Relaxed structures: Ba2ZrSnO6

A uniaxial stress strained Ba2ZrSnO6 along [001]. Positive strain is tensile. The atoms and the rest of the lattice relaxed, so that the only stress is the imposed one.

Ba2ZrSnO6 (P4/mmm), -1% uniaxial strain along [001], relaxed in PBEsol (VASP):
{"group": "P4/mmm", "cell": {"a": 4.184, "c": 8.196}, "sites": [["Ba", "2h", 0.5, 0.5, 0.247], ["O", "2e", 0, 0.5, 0.5], ["O", "2f", 0, 0.5, 0], ["O", "2g", 0, 0, 0.2477], ["Sn", "1a", 0, 0, 0], ["Zr", "1b", 0, 0, 0.5]]}

Ba2ZrSnO6 (P4/mmm), -2% uniaxial strain along [001], relaxed in PBEsol (VASP):
{"group": "P4/mmm", "cell": {"a": 4.194, "c": 8.113}, "sites": [["Ba", "2h", 0.5, 0.5, 0.2471], ["O", "2e", 0, 0.5, 0.5], ["O", "2f", 0, 0.5, 0], ["O", "2g", 0, 0, 0.2476], ["Sn", "1a", 0, 0, 0], ["Zr", "1b", 0, 0, 0.5]]}

Ba2ZrSnO6 (P4/mmm), -3% uniaxial strain along [001], relaxed in PBEsol (VASP):
{"group": "P4/mmm", "cell": {"a": 4.205, "c": 8.03}, "sites": [["Ba", "2h", 0.5, 0.5, 0.2472], ["O", "2e", 0, 0.5, 0.5], ["O", "2f", 0, 0.5, 0], ["O", "2g", 0, 0, 0.2476], ["Sn", "1a", 0, 0, 0], ["Zr", "1b", 0, 0, 0.5]]}

Ba2ZrSnO6 (P4/mmm), -3% uniaxial strain along [001], other dimensions held, relaxed in PBEsol (VASP):
{"group": "P4/mmm", "cell": {"a": 4.175, "c": 8.03}, "sites": [["Ba", "2h", 0.5, 0.5, 0.2473], ["O", "2e", 0, 0.5, 0.5], ["O", "2f", 0, 0.5, 0], ["O", "2g", 0, 0, 0.2476], ["Sn", "1a", 0, 0, 0], ["Zr", "1b", 0, 0, 0.5]]}
